Relaxed structures: GaAl2BP4

In GaAl2BP4, every P atom was replaced by N, As or Sb. Each began in the structure of GaAl2BP4, and the atoms and the lattice relaxed within its symmetry.

GaAl2BP4 (R3m), relaxed in r2SCAN:
{"group": "R3m", "cell": {"a": 3.711, "c": 36.827}, "sites": [["Al", "3a", 0, 0, 0.7541], ["Al", "3a", 0, 0, 0.9996], ["B", "3a", 0, 0, 0.4984], ["Ga", "3a", 0, 0, 0.2455], ["P", "3a", 0, 0, 0.1817], ["P", "3a", 0, 0, 0.4448], ["P", "3a", 0, 0, 0.6902], ["P", "3a", 0, 0, 0.9357]]}

GaAl2BP4 (R3m), relaxed in PBEsol:
{"group": "R3m", "cell": {"a": 3.693, "c": 36.82}, "sites": [["Al", "3a", 0, 0, 0.0006], ["Al", "3a", 0, 0, 0.2459], ["B", "3a", 0, 0, 0.5013], ["Ga", "3a", 0, 0, 0.7548], ["P", "3a", 0, 0, 0.0645], ["P", "3a", 0, 0, 0.3097], ["P", "3a", 0, 0, 0.5547], ["P", "3a", 0, 0, 0.8185]]}

GaAl2BN4 (R3m), unstable to distortion according to a learned potential, relaxed in PBEsol:
{"group": "R3m", "cell": {"a": 3.001, "c": 29.475}, "sites": [["Al", "3a", 0, 0, 0.0012], ["Al", "3a", 0, 0, 0.7546], ["B", "3a", 0, 0, 0.4956], ["Ga", "3a", 0, 0, 0.2455], ["N", "3a", 0, 0, 0.1797], ["N", "3a", 0, 0, 0.4442], ["N", "3a", 0, 0, 0.6912], ["N", "3a", 0, 0, 0.9381]]}

GaAl2BAs4 (R3m), relaxed in PBEsol:
{"group": "R3m", "cell": {"a": 3.851, "c": 38.259}, "sites": [["Al", "3a", 0, 0, 0.7539], ["Al", "3a", 0, 0, 0.9996], ["As", "3a", 0, 0, 0.1818], ["As", "3a", 0, 0, 0.4445], ["As", "3a", 0, 0, 0.6901], ["As", "3a", 0, 0, 0.9358], ["B", "3a", 0, 0, 0.4986], ["Ga", "3a", 0, 0, 0.2456]]}

GaAl2BSb4 (R3m), relaxed in PBEsol:
{"group": "R3m", "cell": {"a": 4.176, "c": 41.53}, "sites": [["Al", "3a", 0, 0, 0.0007], ["Al", "3a", 0, 0, 0.2462], ["B", "3a", 0, 0, 0.5006], ["Ga", "3a", 0, 0, 0.7545], ["Sb", "3a", 0, 0, 0.0645], ["Sb", "3a", 0, 0, 0.31], ["Sb", "3a", 0, 0, 0.5555], ["Sb", "3a", 0, 0, 0.8179]]}

GaAl2BAs4 (R3m), held on the lattice of GaAl2BP4, relaxed in r2SCAN:
{"group": "R3m", "cell": {"a": 3.711, "c": 36.828}, "sites": [["Al", "3a", 0, 0, 0.0006], ["Al", "3a", 0, 0, 0.2465], ["As", "3a", 0, 0, 0.0641], ["As", "3a", 0, 0, 0.3099], ["As", "3a", 0, 0, 0.5556], ["As", "3a", 0, 0, 0.8182], ["B", "3a", 0, 0, 0.5007], ["Ga", "3a", 0, 0, 0.7546]]}

GaAl2BAs4 (R3m), held on the lattice of GaAl2BP4, relaxed in PBEsol:
{"group": "R3m", "cell": {"a": 3.693, "c": 36.82}, "sites": [["Al", "3a", 0, 0, 0.7536], ["Al", "3a", 0, 0, 0.9992], ["As", "3a", 0, 0, 0.1816], ["As", "3a", 0, 0, 0.4449], ["As", "3a", 0, 0, 0.6903], ["As", "3a", 0, 0, 0.9358], ["B", "3a", 0, 0, 0.4996], ["Ga", "3a", 0, 0, 0.2451]]}
